Relaxed structures: NbMoS2Se2

One point defect at a time was put into NbMoS2Se2: Se vacancy (next to 3 Nb); Nb vacancy; S-on-Mo antisite. The perfect cell has 24 atoms. Its lattice was held, and the atoms relaxed.

NbMoS2Se2 (P3m1), relaxed in r2SCAN+D3(BJ) (VASP):
{"group": "P3m1", "cell": {"a": 3.314, "c": 12.529}, "sites": [["Mo", "1c", "2/3", "1/3", 0.2458], ["Nb", "1a", 0, 0, 0.7442], ["S", "1a", 0, 0, 0.127], ["S", "1c", "2/3", "1/3", 0.6218], ["Se", "1a", 0, 0, 0.3788], ["Se", "1c", "2/3", "1/3", 0.8824]]}

A neutral Se vacancy (next to 3 Nb) in NbMoS2Se2 (P3m1), 24-atom cell, relaxed in r2SCAN+D3(BJ) (VASP):
{"group": "P3m1", "cell": {"a": 6.629, "c": 12.529}, "sites": [["Mo", "1a", 0, 0, 0.7552], ["Mo", "3d", 0.5, 0.0001, 0.7548], ["Nb", "1c", "2/3", "1/3", 0.257], ["Nb", "3d", 0.1819, 0.3638, 0.2583], ["S", "1a", 0, 0, 0.3486], ["S", "1c", "2/3", "1/3", 0.874], ["S", "3d", 0.0002, 0.5001, 0.3844], ["S", "3d", 0.1667, 0.3333, 0.8741], ["Se", "1c", "2/3", "1/3", 0.622], ["Se", "3d", 0.1663, 0.3326, 0.622], ["Se", "3d", 0.5012, 0.0023, 0.1163]]}

A neutral Se vacancy (next to 3 Nb) in NbMoS2Se2 (P3m1), 24-atom cell, relaxed in PBE+D3(BJ) (VASP):
{"group": "P3m1", "cell": {"a": 6.572, "c": 12.257}, "sites": [["Mo", "1a", 0, 0, 0.7551], ["Mo", "3d", 0.5, 0, 0.7544], ["Nb", "1c", "2/3", "1/3", 0.2578], ["Nb", "3d", 0.1799, 0.3598, 0.2585], ["S", "1a", 0, 0, 0.3569], ["S", "1c", "2/3", "1/3", 0.877], ["S", "3d", 0.0009, 0.5004, 0.388], ["S", "3d", 0.1668, 0.3336, 0.8772], ["Se", "1c", "2/3", "1/3", 0.6171], ["Se", "3d", 0.1661, 0.3323, 0.6171], ["Se", "3d", 0.5009, 0.0017, 0.1123]]}

A neutral Nb vacancy in NbMoS2Se2 (P3m1), 24-atom cell, relaxed in r2SCAN+D3(BJ) (VASP):
{"group": "P3m1", "cell": {"a": 6.629, "c": 12.529}, "sites": [["Mo", "1c", "2/3", "1/3", 0.7518], ["Mo", "3d", 0.1666, 0.3332, 0.7528], ["Nb", "3d", 0.3178, 0.1589, 0.2639], ["S", "1b", "1/3", "2/3", 0.8718], ["S", "1c", "2/3", "1/3", 0.382], ["S", "3d", 0.1712, 0.3424, 0.3761], ["S", "3d", 0.3347, 0.1674, 0.8711], ["Se", "1b", "1/3", "2/3", 0.6201], ["Se", "1c", "2/3", "1/3", 0.1287], ["Se", "3d", 0.1529, 0.3057, 0.1132], ["Se", "3d", 0.3327, 0.1664, 0.6194]]}

A neutral Nb vacancy in NbMoS2Se2 (P3m1), 24-atom cell, relaxed in PBE+D3(BJ) (VASP):
{"group": "P3m1", "cell": {"a": 6.572, "c": 12.257}, "sites": [["Mo", "1c", "2/3", "1/3", 0.7521], ["Mo", "3d", 0.1666, 0.3331, 0.7534], ["Nb", "3d", 0.3199, 0.16, 0.2638], ["S", "1b", "1/3", "2/3", 0.8758], ["S", "1c", "2/3", "1/3", 0.3859], ["S", "3d", 0.1721, 0.3443, 0.3796], ["S", "3d", 0.335, 0.1675, 0.875], ["Se", "1b", "1/3", "2/3", 0.6161], ["Se", "1c", "2/3", "1/3", 0.1238], ["Se", "3d", 0.1553, 0.3106, 0.1097], ["Se", "3d", 0.3325, 0.1663, 0.6152]]}

A neutral S-on-Mo antisite in NbMoS2Se2 (P3m1), 24-atom cell, relaxed in r2SCAN+D3(BJ) (VASP):
{"group": "P3m1", "cell": {"a": 6.629, "c": 12.529}, "sites": [["Mo", "3d", 0.0067, 0.5033, 0.7454], ["Nb", "1c", "2/3", "1/3", 0.2552], ["Nb", "3d", 0.1717, 0.3435, 0.2556], ["S", "1a", 0, 0, 0.3735], ["S", "1a", 0, 0, 0.8201], ["S", "1c", "2/3", "1/3", 0.8602], ["S", "3d", 0.1756, 0.3512, 0.8755], ["S", "3d", 0.5017, 0.0033, 0.3784], ["Se", "1a", 0, 0, 0.1205], ["Se", "1c", "2/3", "1/3", 0.6149], ["Se", "3d", 0.1697, 0.3393, 0.6142], ["Se", "3d", 0.5007, 0.0013, 0.1162]]}

A neutral S-on-Mo antisite in NbMoS2Se2 (P3m1), 24-atom cell, relaxed in PBE+D3(BJ) (VASP):
{"group": "P3m1", "cell": {"a": 6.572, "c": 12.257}, "sites": [["Mo", "3d", 0.3382, 0.1691, 0.7463], ["Nb", "1a", 0, 0, 0.2566], ["Nb", "3d", 0.5021, 0.0041, 0.2555], ["S", "1a", 0, 0, 0.8654], ["S", "1b", "1/3", "2/3", 0.3787], ["S", "1b", "1/3", "2/3", 0.816], ["S", "3d", 0.3329, 0.1665, 0.3825], ["S", "3d", 0.5087, 0.0174, 0.8789], ["Se", "1a", 0, 0, 0.6109], ["Se", "1b", "1/3", "2/3", 0.1144], ["Se", "3d", 0.3319, 0.166, 0.1126], ["Se", "3d", 0.5019, 0.0038, 0.6101]]}
